Relaxed structures: In7Al

In In7Al, one In atom in 28 (next to 12 In) was replaced by Mg, Cd or Tl. All runs used one cell of 32 atoms, in which the atoms and the lattice relaxed.

In7Al (Fm-3m), relaxed in HSE06:
{"group": "Fm-3m", "cell": {"a": 9.354}, "sites": [["Al", "4b", 0, 0, 0.5], ["In", "4a", 0, 0, 0], ["In", "24d", 0, 0.25, 0.25]]}

In7Al (Fm-3m), relaxed in HSE12s:
{"group": "Fm-3m", "cell": {"a": 9.343}, "sites": [["Al", "4b", 0, 0, 0.5], ["In", "4a", 0, 0, 0], ["In", "24d", 0, 0.25, 0.25]]}

Mg substituting for In (next to 12 In) in In7Al (Fm-3m), 1 in 28, relaxed in r2SCAN:
{"group": "Pm-3m", "cell": {"a": 9.261}, "sites": [["Al", "1b", 0.5, 0.5, 0.5], ["Al", "3d", 0, 0, 0.5], ["In", "3c", 0, 0.5, 0.5], ["In", "12i", 0, 0.2464, 0.2464], ["In", "12j", 0.2481, 0.2481, 0.5], ["Mg", "1a", 0, 0, 0]]}

Mg substituting for In (next to 12 In) in In7Al (Fm-3m), 1 in 28, relaxed in PBEsol:
{"group": "Pm-3m", "cell": {"a": 9.195}, "sites": [["Al", "1b", 0.5, 0.5, 0.5], ["Al", "3d", 0, 0, 0.5], ["In", "3c", 0, 0.5, 0.5], ["In", "12i", 0, 0.247, 0.247], ["In", "12j", 0.2482, 0.2482, 0.5], ["Mg", "1a", 0, 0, 0]]}

Mg substituting for In (next to 12 In) in In7Al (Fm-3m), 1 in 28, relaxed in HSE06:
{"group": "Pm-3m", "cell": {"a": 9.312}, "sites": [["Al", "1b", 0.5, 0.5, 0.5], ["Al", "3d", 0, 0, 0.5], ["In", "3c", 0, 0.5, 0.5], ["In", "12i", 0, 0.2465, 0.2465], ["In", "12j", 0.2482, 0.2482, 0.5], ["Mg", "1a", 0, 0, 0]]}

Mg substituting for In (next to 12 In) in In7Al (Fm-3m), 1 in 28, relaxed in HSE12s:
{"group": "Pm-3m", "cell": {"a": 9.304}, "sites": [["Al", "1b", 0.5, 0.5, 0.5], ["Al", "3d", 0, 0, 0.5], ["In", "3c", 0, 0.5, 0.5], ["In", "12i", 0, 0.2465, 0.2465], ["In", "12j", 0.2483, 0.2483, 0.5], ["Mg", "1a", 0, 0, 0]]}

Cd substituting for In (next to 12 In) in In7Al (Fm-3m), 1 in 28, relaxed in r2SCAN:
{"group": "Pm-3m", "cell": {"a": 9.276}, "sites": [["Al", "1b", 0.5, 0.5, 0.5], ["Al", "3d", 0, 0, 0.5], ["Cd", "1a", 0, 0, 0], ["In", "3c", 0, 0.5, 0.5], ["In", "12i", 0, 0.2479, 0.2479], ["In", "12j", 0.2495, 0.2495, 0.5]]}

Cd substituting for In (next to 12 In) in In7Al (Fm-3m), 1 in 28, relaxed in PBEsol:
{"group": "Pm-3m", "cell": {"a": 9.205}, "sites": [["Al", "1b", 0.5, 0.5, 0.5], ["Al", "3d", 0, 0, 0.5], ["Cd", "1a", 0, 0, 0], ["In", "3c", 0, 0.5, 0.5], ["In", "12i", 0, 0.2479, 0.2479], ["In", "12j", 0.2494, 0.2494, 0.5]]}

Cd substituting for In (next to 12 In) in In7Al (Fm-3m), 1 in 28, relaxed in HSE06:
{"group": "Pm-3m", "cell": {"a": 9.329}, "sites": [["Al", "1b", 0.5, 0.5, 0.5], ["Al", "3d", 0, 0, 0.5], ["Cd", "1a", 0, 0, 0], ["In", "3c", 0, 0.5, 0.5], ["In", "12i", 0, 0.2481, 0.2481], ["In", "12j", 0.2493, 0.2493, 0.5]]}

Cd substituting for In (next to 12 In) in In7Al (Fm-3m), 1 in 28, relaxed in HSE12s:
{"group": "Pm-3m", "cell": {"a": 9.32}, "sites": [["Al", "1b", 0.5, 0.5, 0.5], ["Al", "3d", 0, 0, 0.5], ["Cd", "1a", 0, 0, 0], ["In", "3c", 0, 0.5, 0.5], ["In", "12i", 0, 0.2481, 0.2481], ["In", "12j", 0.2493, 0.2493, 0.5]]}

Tl substituting for In (next to 12 In) in In7Al (Fm-3m), 1 in 28, relaxed in r2SCAN:
{"group": "Pm-3m", "cell": {"a": 9.322}, "sites": [["Al", "1b", 0.5, 0.5, 0.5], ["Al", "3d", 0, 0, 0.5], ["In", "3c", 0, 0.5, 0.5], ["In", "12i", 0, 0.2524, 0.2524], ["In", "12j", 0.2511, 0.2511, 0.5], ["Tl", "1a", 0, 0, 0]]}

Tl substituting for In (next to 12 In) in In7Al (Fm-3m), 1 in 28, relaxed in PBEsol:
{"group": "Pm-3m", "cell": {"a": 9.245}, "sites": [["Al", "1b", 0.5, 0.5, 0.5], ["Al", "3d", 0, 0, 0.5], ["In", "3c", 0, 0.5, 0.5], ["In", "12i", 0, 0.2519, 0.2519], ["In", "12j", 0.2507, 0.2507, 0.5], ["Tl", "1a", 0, 0, 0]]}

Tl substituting for In (next to 12 In) in In7Al (Fm-3m), 1 in 28, relaxed in r2SCAN+SOC:
{"group": "Pm-3m", "cell": {"a": 9.316}, "sites": [["Al", "1b", 0.5, 0.5, 0.5], ["Al", "3d", 0, 0, 0.5], ["In", "3c", 0, 0.5, 0.5], ["In", "12i", 0, 0.2519, 0.2519], ["In", "12j", 0.2508, 0.2508, 0.5], ["Tl", "1a", 0, 0, 0]]}

Tl substituting for In (next to 12 In) in In7Al (Fm-3m), 1 in 28, relaxed in HSE06:
{"group": "Pm-3m", "cell": {"a": 9.371}, "sites": [["Al", "1b", 0.5, 0.5, 0.5], ["Al", "3d", 0, 0, 0.5], ["In", "3c", 0, 0.5, 0.5], ["In", "12i", 0, 0.2522, 0.2522], ["In", "12j", 0.2509, 0.2509, 0.5], ["Tl", "1a", 0, 0, 0]]}

Tl substituting for In (next to 12 In) in In7Al (Fm-3m), 1 in 28, relaxed in HSE12s:
{"group": "Pm-3m", "cell": {"a": 9.361}, "sites": [["Al", "1b", 0.5, 0.5, 0.5], ["Al", "3d", 0, 0, 0.5], ["In", "3c", 0, 0.5, 0.5], ["In", "12i", 0, 0.2521, 0.2521], ["In", "12j", 0.2509, 0.2509, 0.5], ["Tl", "1a", 0, 0, 0]]}
